Relaxed structures: Sr3Ru2O5Br2

Biaxial strain was applied to Sr3Ru2O5Br2 in the (001) plane. Positive strain is tensile. The atoms and the rest of the lattice relaxed, so that the only stress is the imposed one.

Sr3Ru2O5Br2 (I4/mmm), unstable to distortion according to a learned potential, relaxed in PBEsol (VASP):
{"group": "I4/mmm", "cell": {"a": 3.963, "c": 25.614}, "sites": [["Br", "4e", 0, 0, 0.2997], ["O", "2b", 0, 0, 0.5], ["O", "8g", 0, 0.5, 0.0853], ["Ru", "4e", 0, 0, 0.4229], ["Sr", "2a", 0, 0, 0], ["Sr", "4e", 0, 0, 0.1464]]}

Sr3Ru2O5Br2 (I4/mmm), -3% biaxial strain in the (001) plane, relaxed in PBEsol (VASP):
{"group": "I4/mmm", "cell": {"a": 3.844, "c": 27.475}, "sites": [["Br", "4e", 0, 0, 0.3004], ["O", "2b", 0, 0, 0.5], ["O", "8g", 0, 0.5, 0.0822], ["Ru", "4e", 0, 0, 0.4234], ["Sr", "2a", 0, 0, 0], ["Sr", "4e", 0, 0, 0.1439]]}

Sr3Ru2O5Br2 (I4/mmm), -1.5% biaxial strain in the (001) plane, relaxed in PBEsol (VASP):
{"group": "I4/mmm", "cell": {"a": 3.904, "c": 26.553}, "sites": [["Br", "4e", 0, 0, 0.2999], ["O", "2b", 0, 0, 0.5], ["O", "8g", 0, 0.5, 0.0837], ["Ru", "4e", 0, 0, 0.4232], ["Sr", "2a", 0, 0, 0], ["Sr", "4e", 0, 0, 0.1451]]}

Sr3Ru2O5Br2 (I4/mmm), +1.5% biaxial strain in the (001) plane, relaxed in PBEsol (VASP):
{"group": "I4/mmm", "cell": {"a": 4.022, "c": 24.732}, "sites": [["Br", "4e", 0, 0, 0.3001], ["O", "2b", 0, 0, 0.5], ["O", "8g", 0, 0.5, 0.0862], ["Ru", "4e", 0, 0, 0.4213], ["Sr", "2a", 0, 0, 0], ["Sr", "4e", 0, 0, 0.1473]]}

Sr3Ru2O5Br2 (I4/mmm), +3% biaxial strain in the (001) plane, relaxed in PBEsol (VASP):
{"group": "I4/mmm", "cell": {"a": 4.082, "c": 24.012}, "sites": [["Br", "4e", 0, 0, 0.3012], ["O", "2b", 0, 0, 0.5], ["O", "8g", 0, 0.5, 0.0865], ["Ru", "4e", 0, 0, 0.4197], ["Sr", "2a", 0, 0, 0], ["Sr", "4e", 0, 0, 0.1474]]}

Sr3Ru2O5Br2 (I4/mmm), +3% biaxial strain in the (001) plane, other dimensions held, relaxed in PBEsol (VASP):
{"group": "I4/mmm", "cell": {"a": 4.082, "c": 25.591}, "sites": [["Br", "4e", 0, 0, 0.3113], ["O", "2b", 0, 0, 0.5], ["O", "8g", 0, 0.5, 0.0815], ["Ru", "4e", 0, 0, 0.4244], ["Sr", "2a", 0, 0, 0], ["Sr", "4e", 0, 0, 0.1387]]}
